Relaxed structures: Hg5SSe2Te2

In Hg5SSe2Te2, every Hg atom was replaced by Zn or Cd. Each began in the structure of Hg5SSe2Te2, and the atoms and the lattice relaxed within its symmetry.

Hg5SSe2Te2 (R3m), relaxed in PBEsol (our DFT code):
{"group": "R3m", "cell": {"a": 4.406, "c": 54.094}, "sites": [["Hg", "3a", 0, 0, 0.0003], ["Hg", "3a", 0, 0, 0.2022], ["Hg", "3a", 0, 0, 0.3982], ["Hg", "3a", 0, 0, 0.5946], ["Hg", "3a", 0, 0, 0.8039], ["S", "3a", 0, 0, 0.5478], ["Se", "3a", 0, 0, 0.1529], ["Se", "3a", 0, 0, 0.3496], ["Te", "3a", 0, 0, 0.7519], ["Te", "3a", 0, 0, 0.9485]]}

Hg5SSe2Te2 (R3m), relaxed in rVV10 (Quantum ESPRESSO):
{"group": "R3m", "cell": {"a": 4.522, "c": 55.511}, "sites": [["Hg", "3a", 0, 0, 0.0004], ["Hg", "3a", 0, 0, 0.2022], ["Hg", "3a", 0, 0, 0.3981], ["Hg", "3a", 0, 0, 0.5943], ["Hg", "3a", 0, 0, 0.8042], ["S", "3a", 0, 0, 0.5476], ["Se", "3a", 0, 0, 0.153], ["Se", "3a", 0, 0, 0.3495], ["Te", "3a", 0, 0, 0.7521], ["Te", "3a", 0, 0, 0.9484]]}

Hg5SSe2Te2 (R3m), relaxed in r2SCAN (our DFT code):
{"group": "R3m", "cell": {"a": 4.448, "c": 54.546}, "sites": [["Hg", "3a", 0, 0, 0.1961], ["Hg", "3a", 0, 0, 0.4053], ["Hg", "3a", 0, 0, 0.6017], ["Hg", "3a", 0, 0, 0.7979], ["Hg", "3a", 0, 0, 0.9997], ["S", "3a", 0, 0, 0.4521], ["Se", "3a", 0, 0, 0.6504], ["Se", "3a", 0, 0, 0.8471], ["Te", "3a", 0, 0, 0.0516], ["Te", "3a", 0, 0, 0.2481]]}

Zn5SSe2Te2 (R3m), relaxed in PBEsol (our DFT code):
{"group": "R3m", "cell": {"a": 4.072, "c": 49.87}, "sites": [["S", "3a", 0, 0, 0.452], ["Se", "3a", 0, 0, 0.6506], ["Se", "3a", 0, 0, 0.847], ["Te", "3a", 0, 0, 0.0518], ["Te", "3a", 0, 0, 0.2482], ["Zn", "3a", 0, 0, 0.1957], ["Zn", "3a", 0, 0, 0.4057], ["Zn", "3a", 0, 0, 0.6019], ["Zn", "3a", 0, 0, 0.7979], ["Zn", "3a", 0, 0, 0.9993]]}

Zn5SSe2Te2 (R3m), relaxed in r2SCAN (our DFT code):
{"group": "R3m", "cell": {"a": 4.101, "c": 50.182}, "sites": [["S", "3a", 0, 0, 0.5481], ["Se", "3a", 0, 0, 0.153], ["Se", "3a", 0, 0, 0.3495], ["Te", "3a", 0, 0, 0.7517], ["Te", "3a", 0, 0, 0.9481], ["Zn", "3a", 0, 0, 0.0007], ["Zn", "3a", 0, 0, 0.202], ["Zn", "3a", 0, 0, 0.3982], ["Zn", "3a", 0, 0, 0.5944], ["Zn", "3a", 0, 0, 0.8043]]}

Cd5SSe2Te2 (R3m), relaxed in PBEsol (our DFT code):
{"group": "R3m", "cell": {"a": 4.379, "c": 53.703}, "sites": [["Cd", "3a", 0, 0, 0.0006], ["Cd", "3a", 0, 0, 0.2021], ["Cd", "3a", 0, 0, 0.3982], ["Cd", "3a", 0, 0, 0.5945], ["Cd", "3a", 0, 0, 0.8042], ["S", "3a", 0, 0, 0.5476], ["Se", "3a", 0, 0, 0.1529], ["Se", "3a", 0, 0, 0.3493], ["Te", "3a", 0, 0, 0.752], ["Te", "3a", 0, 0, 0.9484]]}

Cd5SSe2Te2 (R3m), relaxed in rVV10 (Quantum ESPRESSO):
{"group": "R3m", "cell": {"a": 4.474, "c": 54.898}, "sites": [["Cd", "3a", 0, 0, 0.0006], ["Cd", "3a", 0, 0, 0.2021], ["Cd", "3a", 0, 0, 0.3981], ["Cd", "3a", 0, 0, 0.5943], ["Cd", "3a", 0, 0, 0.8044], ["S", "3a", 0, 0, 0.5475], ["Se", "3a", 0, 0, 0.153], ["Se", "3a", 0, 0, 0.3493], ["Te", "3a", 0, 0, 0.7521], ["Te", "3a", 0, 0, 0.9484]]}

Cd5SSe2Te2 (R3m), relaxed in r2SCAN (our DFT code):
{"group": "R3m", "cell": {"a": 4.42, "c": 54.198}, "sites": [["Cd", "3a", 0, 0, 0.1957], ["Cd", "3a", 0, 0, 0.4055], ["Cd", "3a", 0, 0, 0.6018], ["Cd", "3a", 0, 0, 0.798], ["Cd", "3a", 0, 0, 0.9993], ["S", "3a", 0, 0, 0.4523], ["Se", "3a", 0, 0, 0.6507], ["Se", "3a", 0, 0, 0.8471], ["Te", "3a", 0, 0, 0.0516], ["Te", "3a", 0, 0, 0.248]]}

Cd5SSe2Te2 (R3m), held on the lattice of Hg5SSe2Te2, relaxed in PBEsol (our DFT code):
{"group": "R3m", "cell": {"a": 4.406, "c": 54.094}, "sites": [["Cd", "3a", 0, 0, 0.0006], ["Cd", "3a", 0, 0, 0.202], ["Cd", "3a", 0, 0, 0.3982], ["Cd", "3a", 0, 0, 0.5946], ["Cd", "3a", 0, 0, 0.8042], ["S", "3a", 0, 0, 0.5478], ["Se", "3a", 0, 0, 0.1529], ["Se", "3a", 0, 0, 0.3494], ["Te", "3a", 0, 0, 0.752], ["Te", "3a", 0, 0, 0.9484]]}

Cd5SSe2Te2 (R3m), held on the lattice of Hg5SSe2Te2, relaxed in r2SCAN (our DFT code):
{"group": "R3m", "cell": {"a": 4.448, "c": 54.549}, "sites": [["Cd", "3a", 0, 0, 0.1958], ["Cd", "3a", 0, 0, 0.4054], ["Cd", "3a", 0, 0, 0.6018], ["Cd", "3a", 0, 0, 0.7981], ["Cd", "3a", 0, 0, 0.9994], ["S", "3a", 0, 0, 0.4522], ["Se", "3a", 0, 0, 0.6506], ["Se", "3a", 0, 0, 0.8471], ["Te", "3a", 0, 0, 0.0516], ["Te", "3a", 0, 0, 0.2481]]}
